Computed properties of ZrPt7 (Fm-3m)

This crystal was modelled from ScPt7 (Fm-3m) by replacing Sc by Zr.

Structure relaxed by r2SCAN in our DFT code. Relaxed separately: the hybrid HSE06 (our DFT code) and PBEsol (our DFT code).

Computing times, on virtual CPUs of a shared AMD EPYC server
Method | k-points | One run
r2SCAN (our DFT code) | 9×9×9 | 43 s on 1 CPU
PBEsol (our DFT code) | 9×9×9 | 31 s on 1 CPU
TM (VASP) | 9×9×9 | not given
HSE12+SOC (our DFT code) | 7×7×7 | 2 min on 16 CPUs
HSE06 (our DFT code) | 7×7×7 | 30 s on 8 CPUs
One run is the wall time to compute the 8-atom cell from scratch, at fixed geometry with those k-points, plus any analysis of its bands, orbitals and charges, which differs between methods.

The resistivity is only the part that phonons cause in a perfect, ordered crystal, by the Boltzmann equation with harmonic phonons and no thermal expansion. In tests, half of 74 compounds measured 1.1 to 2 times r2SCAN's value, or 1.2 to 2.1 times PBEsol's, in part from their defects. A quarter measured more, carbides often several times as much, and a few about a third less than was computed. Spin-orbit coupling is left out, and can matter with Pt: in tests with Ta, W, Re, Ir and Pt, leaving it out put the resistivity 4 to 36% low. HSE06 tends to make a metal's bands too wide and its moments too large, so a GGA is often nearer to measurement.

The crystal is cubic (Fm-3m). Its primitive cell in extended XYZ format, in Å:
8
Lattice="0 3.984 3.984 3.984 0 3.984 3.984 3.984 0" pbc="T T T"
Zr 0 0 0
Pt 3.984 3.984 3.984
Pt 0 1.992 1.992
Pt 1.992 3.984 1.992
Pt 3.984 1.992 1.992
Pt 1.992 0 1.992
Pt 1.992 1.992 3.984
Pt 1.992 1.992 0

Property | r2SCAN | HSE06 | PBEsol
Formation energy (eV/atom) | −0.522 | −0.579 | −0.497
Volume per atom (Å³) | 15.81 | 15.67 | 15.52
Resistivity from phonons at 300 K (mean over directions), in μΩ cm | 17.0 | n/a | 15.1
Bulk modulus (GPa) | n/a | 253 | 264

It has no band gap in r2SCAN, and the states at the Fermi level are mainly Pt d. It has none in HSE12+SOC or HSE06 either. The tight-binding model GFN1-xTB disagrees on the volume per atom, giving 18.18 Å³.

At 0 K, r2SCAN finds no imaginary vibration in a supercell of 64 atoms.